Cu5AgSe (P4/mmm)

Cu5AgSe was derived from Pd5AgSe (P4/mmm) by replacing Pd by Cu.

The geometry is from r2SCAN (our DFT code, 500 eV cutoff) under symmetry constraints. Values from the hybrid HSE06 (our DFT code), PBEsol (our DFT code) and the machine-learned potential SevenNet-0 follow a separate relaxation.

Computing times, on virtual CPUs of a shared AMD EPYC server
Method | k-points | One run
r2SCAN (our DFT code) | 10×10×5 | 63 s on 1 CPU
r2SCAN (VASP) | 10×10×5 | not given
PBEsol (our DFT code) | 10×10×5 | 40 s on 1 CPU
r2SCAN+rVV10 (our DFT code) | 10×10×5 | 34 s on 1 CPU
HSE06 (our DFT code) | 8×8×4 | 70 s on 4 CPUs
HISS (our DFT code) | 8×8×4 | 67 s on 4 CPUs
SevenNet-0 | n/a | under 1 s on 1 CPU
One run is the wall time to compute the 7-atom cell from scratch, at fixed geometry with those k-points, plus any analysis of its bands, orbitals and charges, which differs between methods.

HSE06 tends to make a metal's bands too wide and its moments too large, so a GGA is often nearer to measurement. The density of states is a broadened average over interpolated bands, and can be 20% or more from the value at the Fermi level itself.

The crystal is tetragonal, P4/mmm (No. 123), with a = 3.736 Å, c = 7.147 Å. Its sites are Se 1b (0, 0, 1/2); Cu 1a (0, 0, 0), 4i (0, 1/2, 0.261); Ag 1c (1/2, 1/2, 0).

Property | Method and value
Formation energy (eV/atom) | r2SCAN gives 0.082, HSE06 gives 0.020, PBEsol gives 0.087, SevenNet-0 gives 0.070
Volume per atom (Å³) | r2SCAN gives 14.25, HSE06 gives 14.82, PBEsol gives 13.90, SevenNet-0 gives 14.65
Bulk modulus (GPa) | PBEsol gives 123, SevenNet-0 gives 97
Density of states at E_F (states/eV per atom) | r2SCAN gives 0.36, HSE06 gives 0.21, PBEsol gives 0.39
Shear modulus (GPa) | PBEsol gives 29, SevenNet-0 gives 26
Debye temperature from elasticity (K) | PBEsol gives 257, SevenNet-0 gives 244
Highest phonon at Γ (cm⁻¹) | PBEsol gives 222, SevenNet-0 gives 199

It has no band gap in r2SCAN. It has none in HSE06 or HISS either.

At 0 K, PBEsol finds no imaginary vibration at the zone centre. In r2SCAN it is unstable against its elements.